Relaxed structures: Ba2BiTaS6

Hydrostatic pressure was applied to Ba2BiTaS6. The atoms and the lattice relaxed at each pressure.

Ba2BiTaS6 (Fm-3m), at 2 GPa, relaxed in PBEsol (VASP):
{"group": "Fm-3m", "cell": {"a": 10.045}, "sites": [["Ba", "8c", 0.25, 0.25, 0.25], ["Bi", "4a", 0, 0, 0], ["S", "24e", 0, 0, 0.2622], ["Ta", "4b", 0, 0, 0.5]]}

Ba2BiTaS6 (Fm-3m), at 4 GPa, relaxed in PBEsol (VASP):
{"group": "Fm-3m", "cell": {"a": 9.963}, "sites": [["Ba", "8c", 0.25, 0.25, 0.25], ["Bi", "4a", 0, 0, 0], ["S", "24e", 0, 0, 0.2617], ["Ta", "4b", 0, 0, 0.5]]}

Ba2BiTaS6 (Fm-3m), at 8 GPa, relaxed in PBEsol (VASP):
{"group": "Fm-3m", "cell": {"a": 9.823}, "sites": [["Ba", "8c", 0.25, 0.25, 0.25], ["Bi", "4a", 0, 0, 0], ["S", "24e", 0, 0, 0.2609], ["Ta", "4b", 0, 0, 0.5]]}
